Relaxed structures: CuTe2Br

Films of CuTe2Br with (010) faces were cut to different thicknesses. Each has the bulk's composition, and bare surfaces. The in-plane lattice was held at the bulk's, and all atoms relaxed.

CuTe2Br (P21/c), relaxed in PBE (Quantum ESPRESSO):
{"group": "P2_1/c", "cell": {"a": 8.414, "b": 5.239, "c": 12.754, "beta": 114.62}, "sites": [["Br", "4e", 0.0826, 0.1288, 0.3787], ["Cu", "4e", 0.1783, 0.1232, 0.7496], ["Te", "4e", 0.281, 0.0371, 0.1461], ["Te", "4e", 0.4094, 0.721, 0.3502]]}

The (010) surface of CuTe2Br (P21/c), 4.8 Å film, relaxed in PBE (Quantum ESPRESSO):
16
Lattice="8.4162 -0.0779 0 -2.9711 11.601 0 0 0 17.5401" pbc="T T F"
Br 1.177 2.399 6.559
Te 4.371 4.059 6.835
Br 4.213 9.11 7.121
Te 6.948 4.724 7.471
Te 0.879 7.309 7.725
Te 4.539 1.124 8.023
Cu 2.743 2.918 8.482
Cu -0.118 2.848 8.563
Cu 2.605 8.609 8.977
Cu 5.465 8.68 9.058
Te -1.154 6.963 9.517
Te 6.572 1.469 9.815
Te 1.254 10.563 10.069
Br 1.491 3.349 10.419
Te -1.323 9.899 10.705
Br 3.9 8.161 10.981

The (010) surface of CuTe2Br (P21/c), 7.2 Å film, relaxed in PBE (Quantum ESPRESSO):
24
Lattice="8.4162 -0.0779 0 -2.9711 11.601 0 0 0 19.9342" pbc="T T F"
Te 0.968 7.723 6.677
Te 6.947 4.478 7.029
Te 4.348 3.649 7.139
Br 1.666 1.921 7.213
Br 4.103 10.061 7.623
Cu -0.059 2.944 8.499
Te -0.805 6.963 8.569
Cu 5.61 8.488 8.614
Cu 2.277 8.618 8.631
Te 4.262 1.705 9.237
Br 3.949 7.08 9.75
Te 6.908 1.271 9.904
Te -1.463 10.252 10.03
Br 1.496 4.444 10.184
Te 1.183 9.818 10.697
Cu 3.168 2.906 11.304
Cu -0.165 3.036 11.32
Te 6.251 4.56 11.365
Cu 5.505 8.579 11.435
Br 1.342 1.462 12.312
Br 3.78 9.602 12.721
Te 1.097 7.874 12.795
Te -1.502 7.046 12.905
Te 4.477 3.8 13.257

The (010) surface of CuTe2Br (P21/c), 9.6 Å film, relaxed in PBE (Quantum ESPRESSO):
32
Lattice="8.4162 -0.0779 0 -2.9711 11.601 0 0 0 22.3283" pbc="T T F"
Te 1.068 7.437 6.738
Te 6.78 4.477 6.793
Te 4.182 3.681 6.962
Br 1.532 1.826 7.064
Br 4.11 10.047 7.479
Cu -0.156 3.019 8.261
Cu 5.637 8.487 8.388
Te -0.912 6.836 8.489
Cu 2.417 8.54 8.541
Te 4.155 1.713 9.071
Te -1.41 10.21 9.816
Br 1.21 4.351 9.946
Br 4.104 7.123 9.9
Te 6.764 1.723 9.963
Te 1.223 9.813 10.486
Cu 2.859 2.903 10.963
Cu 5.582 8.664 11.365
Te 6.917 3.974 11.843
Br 1.381 1.361 12.428
Te 1.07 7.562 12.365
Br 3.932 10.113 12.383
Te 4.284 4.37 12.512
Te -1.539 7.553 13.258
Te 4.781 0.997 13.839
Cu -0.305 2.778 13.788
Cu 2.914 2.726 13.94
Cu 2.566 8.78 14.067
Br 1.388 4.285 14.85
Br 4.254 7.587 15.264
Te -1.511 9.52 15.366
Te 1.086 10.316 15.535
Te 6.762 1.597 15.59

The (010) surface of CuTe2Br (P21/c), 12.0 Å film, relaxed in PBE (Quantum ESPRESSO):
40
Lattice="8.4162 -0.0779 0 -2.9711 11.601 0 0 0 24.7225" pbc="T T F"
Te 1.032 7.563 6.61
Te 6.866 4.545 6.656
Te 4.276 3.711 6.769
Br 1.612 1.9 6.852
Br 4.134 10.098 7.385
Cu -0.058 3.068 8.094
Cu 5.627 8.52 8.345
Te -0.901 6.891 8.391
Cu 2.377 8.655 8.416
Te 4.247 1.749 8.872
Te -1.469 10.318 9.727
Te 6.86 1.721 9.755
Br 1.297 4.376 9.82
Br 4.029 7.247 9.868
Te 1.168 9.906 10.353
Cu 2.926 2.855 10.784
Cu 5.503 8.796 11.283
Te 6.98 3.947 11.662
Te 1.054 7.594 12.133
Br 1.539 1.335 12.197
Br 3.906 10.188 12.526
Te 4.391 3.929 12.59
Te -1.535 7.576 13.06
Cu -0.058 2.727 13.439
Cu 2.519 8.668 13.938
Te 4.277 1.617 14.37
Br 1.416 4.276 14.855
Br 4.148 7.147 14.902
Te 6.914 1.205 14.996
Te -1.415 9.802 14.968
Te 1.198 9.774 15.85
Cu 3.069 2.868 16.307
Te 6.346 4.632 16.331
Cu -0.182 3.003 16.378
Cu 5.503 8.455 16.629
Br 1.311 1.425 17.338
Br 3.833 9.623 17.87
Te 1.169 7.812 17.954
Te 4.413 3.96 18.112
Te -1.421 6.978 18.066
